Relaxed structures: LaCu2Si2

In LaCu2Si2, one Si atom in 10 was replaced by Ge or As. All runs used one cell of 25 atoms, in which the atoms and the lattice relaxed.

LaCu2Si2 (I4/mmm), relaxed in r2SCAN (VASP):
{"group": "I4/mmm", "cell": {"a": 4.154, "c": 9.869}, "sites": [["Cu", "4d", 0, 0.5, 0.25], ["La", "2a", 0, 0, 0], ["Si", "4e", 0, 0, 0.3766]]}

Ge substituting for Si in LaCu2Si2 (I4/mmm), 1 in 10, relaxed in r2SCAN (VASP):
{"group": "I4", "cell": {"a": 9.306, "c": 9.89}, "sites": [["Cu", "4b", 0, 0.5, 0.2503], ["Cu", "8c", 0.1015, 0.2002, 0.7509], ["Cu", "8c", 0.104, 0.2077, 0.2471], ["Ge", "2a", 0, 0, 0.3739], ["La", "2a", 0, 0, 0.0024], ["La", "8c", 0.1001, 0.7003, 0.4996], ["Si", "2a", 0, 0, 0.628], ["Si", "8c", 0.0978, 0.7005, 0.8777], ["Si", "8c", 0.1, 0.6995, 0.1235]]}

Ge substituting for Si in LaCu2Si2 (I4/mmm), 1 in 10, relaxed in PBE (VASP):
{"group": "I4", "cell": {"a": 9.33, "c": 9.972}, "sites": [["Cu", "4b", 0, 0.5, 0.2503], ["Cu", "8c", 0.1015, 0.2003, 0.751], ["Cu", "8c", 0.104, 0.2075, 0.247], ["Ge", "2a", 0, 0, 0.3749], ["La", "2a", 0, 0, 0.002], ["La", "8c", 0.1, 0.7002, 0.4996], ["Si", "2a", 0, 0, 0.6273], ["Si", "8c", 0.0979, 0.7004, 0.8788], ["Si", "8c", 0.1, 0.6995, 0.1225]]}

As substituting for Si in LaCu2Si2 (I4/mmm), 1 in 10, relaxed in r2SCAN (VASP):
{"group": "I4", "cell": {"a": 9.3, "c": 9.913}, "sites": [["As", "2a", 0, 0, 0.3777], ["Cu", "4b", 0, 0.5, 0.2502], ["Cu", "8c", 0.1029, 0.2015, 0.7508], ["Cu", "8c", 0.1061, 0.2105, 0.2453], ["La", "2a", 0, 0, 0.0022], ["La", "8c", 0.0994, 0.7013, 0.4995], ["Si", "2a", 0, 0, 0.6338], ["Si", "8c", 0.096, 0.7006, 0.8782], ["Si", "8c", 0.0994, 0.6991, 0.1227]]}

As substituting for Si in LaCu2Si2 (I4/mmm), 1 in 10, relaxed in PBE (VASP):
{"group": "I4", "cell": {"a": 9.33, "c": 9.979}, "sites": [["As", "2a", 0, 0, 0.3787], ["Cu", "4b", 0, 0.5, 0.2502], ["Cu", "8c", 0.1028, 0.2018, 0.7508], ["Cu", "8c", 0.1055, 0.2093, 0.2454], ["La", "2a", 0, 0, 0.001], ["La", "8c", 0.0995, 0.7011, 0.4997], ["Si", "2a", 0, 0, 0.6333], ["Si", "8c", 0.0964, 0.7005, 0.8788], ["Si", "8c", 0.0993, 0.6992, 0.1218]]}
